Relaxed structures: Cu2NI

Hydrostatic pressure was applied to Cu2NI. The atoms and the lattice relaxed at each pressure.

Cu2NI (I-4m2), at 2 GPa, relaxed in LDA (GPAW):
{"group": "I-4m2", "cell": {"a": 3.524, "c": 11.837}, "sites": [["Cu", "4f", 0, 0.5, 0.5339], ["I", "2d", 0, 0.5, 0.75], ["N", "2a", 0, 0, 0]]}

Cu2NI (I-4m2), at 4 GPa, relaxed in LDA (GPAW):
{"group": "I-4m2", "cell": {"a": 3.506, "c": 11.73}, "sites": [["Cu", "4f", 0, 0.5, 0.034], ["I", "2c", 0, 0.5, 0.25], ["N", "2b", 0, 0, 0.5]]}

Cu2NI (I-4m2), at 6 GPa, relaxed in LDA (GPAW):
{"group": "I-4m2", "cell": {"a": 3.49, "c": 11.634}, "sites": [["Cu", "4f", 0, 0.5, 0.034], ["I", "2c", 0, 0.5, 0.25], ["N", "2b", 0, 0, 0.5]]}

Cu2NI (I-4m2), at 8 GPa, relaxed in LDA (GPAW):
{"group": "I-4m2", "cell": {"a": 3.474, "c": 11.546}, "sites": [["Cu", "4f", 0, 0.5, 0.034], ["I", "2c", 0, 0.5, 0.25], ["N", "2b", 0, 0, 0.5]]}
